Tetragonal Mo6MgCd from first principles

Mo6MgCd was derived from Mo3Zn (Pm-3n) by replacing Zn by Mg, then making a 2 + 2 superlattice of Mg and Cd (001) planes.

r2SCAN: meta-GGA DFT (our DFT code), gave the structure
HSE06: hybrid DFT (our DFT code), relaxed for itself
PBEsol: plane-wave DFT (our DFT code), relaxed for itself
PET-OMat-S: machine-learned potential, relaxed for itself

Computing times, on virtual CPUs of a shared AMD EPYC server
Method | k-points | One run
r2SCAN (our DFT code) | 6×6×3 | 90 s on 1 CPU
r2SCAN (VASP) | 6×6×3 | not given
PBEsol (our DFT code) | 6×6×3 | 50 s on 1 CPU
OFR2 (VASP) | 6×6×3 | not given
r2SCAN+D3(BJ)-ATM+SOC (our DFT code) | 6×6×3 | 2.2 min on 2 CPUs
HSE06 (our DFT code) | 6×6×3 | 95 s on 8 CPUs
PET-OMat-S | n/a | 2.3 s on 1 CPU
One run is the wall time to compute the 16-atom cell from scratch, at fixed geometry with those k-points, plus any analysis of its bands, orbitals and charges, which differs between methods.

HSE06 tends to make a metal's bands too wide and its moments too large, so a GGA is often nearer to measurement. The density of states is a broadened average over interpolated bands, and can be 20% or more from the value at the Fermi level itself. A review of the runs doubts the density of states, as the average over energy may be far from the value at the Fermi level itself, and can even change the other way.

{"space_group": "P-4m2 (No. 115)", "abc_angstrom": [5.033, 5.033, 10.134], "angles": [90, 90, 90], "sites": [["Cd", "2g", 0, 0.5, 0.1269], ["Mg", "2g", 0.5, 0, 0.3761], ["Mo", "4j", 0.2586, 0, 0.1271], ["Mo", "4j", 0, 0.2476, 0.3774], ["Mo", "2f", 0.5, 0.5, 0.2549], ["Mo", "1b", 0.5, 0.5, 0], ["Mo", "1c", 0.5, 0.5, 0.5]]}

Property | r2SCAN | HSE06 | PBEsol | PET-OMat-S
Formation energy (eV/atom) | 0.313 | 0.375 | 0.298 | 0.361
Volume per atom (Å³) | 16.04 | 15.81 | 15.74 | 16.27
Bulk modulus (GPa) | n/a | n/a | 214 | n/a
Density of states within 0.4 eV of E_F (states/eV per atom) | 0.72 | 0.52 | 0.76 | n/a

It has no band gap in r2SCAN, and the states at the Fermi level are mainly Mo d. It has none in HSE06 either.

At 0 K, PET-OMat-S finds a vibration that is very soft or unstable. In r2SCAN it is unstable against its elements.